Relaxed structures: Sr2PtNi3Ge4

In Sr2PtNi3Ge4, one Ni atom in 9 (4-fold site) was replaced by Cu or Zn. All runs used one cell of 30 atoms, in which the atoms and the lattice relaxed.

Sr2PtNi3Ge4 (C222), relaxed in r2SCAN (our DFT code):
{"group": "C222", "cell": {"a": 5.929, "b": 5.974, "c": 10.016}, "sites": [["Ge", "2c", 0, 0.5, 0.5], ["Ge", "2d", 0, 0, 0.5], ["Ge", "4k", 0.25, 0.25, 0.8668], ["Ni", "2a", 0, 0, 0], ["Ni", "4k", 0.25, 0.25, 0.6203], ["Pt", "2b", 0, 0.5, 0], ["Sr", "4k", 0.25, 0.25, 0.2558]]}

Sr2PtNi3Ge4 (C222), relaxed in PBEsol (our DFT code):
{"group": "C222", "cell": {"a": 5.886, "b": 5.914, "c": 9.961}, "sites": [["Ge", "2c", 0, 0.5, 0.5], ["Ge", "2d", 0, 0, 0.5], ["Ge", "4k", 0.25, 0.25, 0.8652], ["Ni", "2a", 0, 0, 0], ["Ni", "4k", 0.25, 0.25, 0.6218], ["Pt", "2b", 0, 0.5, 0], ["Sr", "4k", 0.25, 0.25, 0.256]]}

Sr2PtNi3Ge4 (C222), relaxed in SG4 (VASP):
{"group": "C222", "cell": {"a": 5.882, "b": 5.905, "c": 9.987}, "sites": [["Ge", "2c", 0, 0.5, 0.5], ["Ge", "2d", 0, 0, 0.5], ["Ge", "4k", 0.25, 0.25, 0.8653], ["Ni", "2a", 0, 0, 0], ["Ni", "4k", 0.25, 0.25, 0.6221], ["Pt", "2b", 0, 0.5, 0], ["Sr", "4k", 0.25, 0.25, 0.256]]}

Sr2PtNi3Ge4 (C222), relaxed in HSE06 (our DFT code):
{"group": "C222", "cell": {"a": 5.906, "b": 5.983, "c": 10.043}, "sites": [["Ge", "2c", 0, 0.5, 0.5], ["Ge", "2d", 0, 0, 0.5], ["Ge", "4k", 0.25, 0.25, 0.8686], ["Ni", "2a", 0, 0, 0], ["Ni", "4k", 0.25, 0.25, 0.6193], ["Pt", "2b", 0, 0.5, 0], ["Sr", "4k", 0.25, 0.25, 0.2569]]}

Cu substituting for Ni (4-fold site) in Sr2PtNi3Ge4 (C222), 1 in 9, relaxed in r2SCAN (our DFT code):
{"group": "C222", "cell": {"a": 5.947, "b": 17.982, "c": 10.0}, "sites": [["Cu", "2a", 0, 0, 0], ["Ge", "2c", 0, 0.5, 0.5], ["Ge", "2d", 0, 0, 0.5], ["Ge", "4h", 0, 0.1664, 0.5], ["Ge", "4h", 0, 0.3337, 0.5], ["Ge", "4k", 0.25, 0.25, 0.1348], ["Ge", "8l", 0.2436, 0.4142, 0.8652], ["Ni", "4g", 0, 0.3333, 0], ["Ni", "4k", 0.25, 0.25, 0.3815], ["Ni", "8l", 0.249, 0.4166, 0.6198], ["Pt", "2b", 0, 0.5, 0], ["Pt", "4g", 0, 0.1679, 0], ["Sr", "4k", 0.25, 0.25, 0.7433], ["Sr", "8l", 0.2475, 0.0833, 0.2551]]}

Cu substituting for Ni (4-fold site) in Sr2PtNi3Ge4 (C222), 1 in 9, relaxed in PBEsol (our DFT code):
{"group": "C222", "cell": {"a": 5.898, "b": 17.805, "c": 9.953}, "sites": [["Cu", "2a", 0, 0, 0], ["Ge", "2c", 0, 0.5, 0.5], ["Ge", "2d", 0, 0, 0.5], ["Ge", "4h", 0, 0.1664, 0.5], ["Ge", "4h", 0, 0.3337, 0.5], ["Ge", "4k", 0.25, 0.25, 0.1366], ["Ge", "8l", 0.2438, 0.4142, 0.8637], ["Ni", "4g", 0, 0.3333, 0], ["Ni", "4k", 0.25, 0.25, 0.3799], ["Ni", "8l", 0.2492, 0.4167, 0.6213], ["Pt", "2b", 0, 0.5, 0], ["Pt", "4g", 0, 0.1681, 0], ["Sr", "4k", 0.25, 0.25, 0.743], ["Sr", "8l", 0.2476, 0.0832, 0.2554]]}

Cu substituting for Ni (4-fold site) in Sr2PtNi3Ge4 (C222), 1 in 9, relaxed in SG4 (VASP):
{"group": "C222", "cell": {"a": 5.893, "b": 17.784, "c": 9.978}, "sites": [["Cu", "2a", 0, 0, 0], ["Ge", "2c", 0, 0.5, 0.5], ["Ge", "2d", 0, 0, 0.5], ["Ge", "4h", 0, 0.1664, 0.5], ["Ge", "4h", 0, 0.3336, 0.5], ["Ge", "4k", 0.25, 0.25, 0.1364], ["Ge", "8l", 0.2437, 0.4142, 0.8638], ["Ni", "4g", 0, 0.3332, 0], ["Ni", "4k", 0.25, 0.25, 0.3796], ["Ni", "8l", 0.2491, 0.4167, 0.6216], ["Pt", "2b", 0, 0.5, 0], ["Pt", "4g", 0, 0.1679, 0], ["Sr", "4k", 0.25, 0.25, 0.7431], ["Sr", "8l", 0.2477, 0.0833, 0.2554]]}

Cu substituting for Ni (4-fold site) in Sr2PtNi3Ge4 (C222), 1 in 9, relaxed in HSE06 (our DFT code):
{"group": "C222", "cell": {"a": 5.93, "b": 18.035, "c": 10.016}, "sites": [["Cu", "2a", 0, 0, 0], ["Ge", "2c", 0, 0.5, 0.5], ["Ge", "2d", 0, 0, 0.5], ["Ge", "4h", 0, 0.1663, 0.5], ["Ge", "4h", 0, 0.3339, 0.5], ["Ge", "4k", 0.25, 0.25, 0.1329], ["Ge", "8l", 0.2404, 0.4135, 0.8667], ["Ni", "4g", 0, 0.3323, 0], ["Ni", "4k", 0.25, 0.25, 0.3836], ["Ni", "8l", 0.2487, 0.4167, 0.6183], ["Pt", "2b", 0, 0.5, 0], ["Pt", "4g", 0, 0.1674, 0], ["Sr", "4k", 0.25, 0.25, 0.7422], ["Sr", "8l", 0.2465, 0.0833, 0.256]]}

Zn substituting for Ni (4-fold site) in Sr2PtNi3Ge4 (C222), 1 in 9, relaxed in r2SCAN (our DFT code):
{"group": "C222", "cell": {"a": 5.966, "b": 18.005, "c": 10.012}, "sites": [["Ge", "2c", 0, 0.5, 0.5], ["Ge", "2d", 0, 0, 0.5], ["Ge", "4h", 0, 0.167, 0.5], ["Ge", "4h", 0, 0.3328, 0.5], ["Ge", "4k", 0.25, 0.25, 0.134], ["Ge", "8l", 0.2383, 0.4131, 0.8621], ["Ni", "4g", 0, 0.3334, 0], ["Ni", "4k", 0.25, 0.25, 0.381], ["Ni", "8l", 0.2482, 0.4162, 0.6175], ["Pt", "2b", 0, 0.5, 0], ["Pt", "4g", 0, 0.1682, 0], ["Sr", "4k", 0.25, 0.25, 0.744], ["Sr", "8l", 0.2461, 0.0834, 0.256], ["Zn", "2a", 0, 0, 0]]}

Zn substituting for Ni (4-fold site) in Sr2PtNi3Ge4 (C222), 1 in 9, relaxed in PBEsol (our DFT code):
{"group": "C222", "cell": {"a": 5.917, "b": 17.844, "c": 9.956}, "sites": [["Ge", "2c", 0, 0.5, 0.5], ["Ge", "2d", 0, 0, 0.5], ["Ge", "4h", 0, 0.1668, 0.5], ["Ge", "4h", 0, 0.333, 0.5], ["Ge", "4k", 0.25, 0.25, 0.1361], ["Ge", "8l", 0.2377, 0.4127, 0.861], ["Ni", "4g", 0, 0.3329, 0], ["Ni", "4k", 0.25, 0.25, 0.3799], ["Ni", "8l", 0.2484, 0.4163, 0.6192], ["Pt", "2b", 0, 0.5, 0], ["Pt", "4g", 0, 0.1682, 0], ["Sr", "4k", 0.25, 0.25, 0.7434], ["Sr", "8l", 0.246, 0.0833, 0.2561], ["Zn", "2a", 0, 0, 0]]}

Zn substituting for Ni (4-fold site) in Sr2PtNi3Ge4 (C222), 1 in 9, relaxed in SG4 (VASP):
{"group": "C222", "cell": {"a": 5.911, "b": 17.824, "c": 9.985}, "sites": [["Ge", "2c", 0, 0.5, 0.5], ["Ge", "2d", 0, 0, 0.5], ["Ge", "4h", 0, 0.1669, 0.5], ["Ge", "4h", 0, 0.3329, 0.5], ["Ge", "4k", 0.25, 0.25, 0.1358], ["Ge", "8l", 0.238, 0.4129, 0.861], ["Ni", "4g", 0, 0.3329, 0], ["Ni", "4k", 0.25, 0.25, 0.3793], ["Ni", "8l", 0.2484, 0.4163, 0.6194], ["Pt", "2b", 0, 0.5, 0], ["Pt", "4g", 0, 0.168, 0], ["Sr", "4k", 0.25, 0.25, 0.7436], ["Sr", "8l", 0.2461, 0.0833, 0.2562], ["Zn", "2a", 0, 0, 0]]}

Zn substituting for Ni (4-fold site) in Sr2PtNi3Ge4 (C222), 1 in 9, relaxed in HSE06 (our DFT code):
{"group": "C222", "cell": {"a": 5.958, "b": 18.031, "c": 10.028}, "sites": [["Ge", "2c", 0, 0.5, 0.5], ["Ge", "2d", 0, 0, 0.5], ["Ge", "4h", 0, 0.1675, 0.5], ["Ge", "4h", 0, 0.3323, 0.5], ["Ge", "4k", 0.25, 0.25, 0.1304], ["Ge", "8l", 0.2348, 0.4129, 0.8627], ["Ni", "4g", 0, 0.333, 0], ["Ni", "4k", 0.25, 0.25, 0.3817], ["Ni", "8l", 0.248, 0.416, 0.6151], ["Pt", "2b", 0, 0.5, 0], ["Pt", "4g", 0, 0.1665, 0], ["Sr", "4k", 0.25, 0.25, 0.7442], ["Sr", "8l", 0.245, 0.0836, 0.2575], ["Zn", "2a", 0, 0, 0]]}
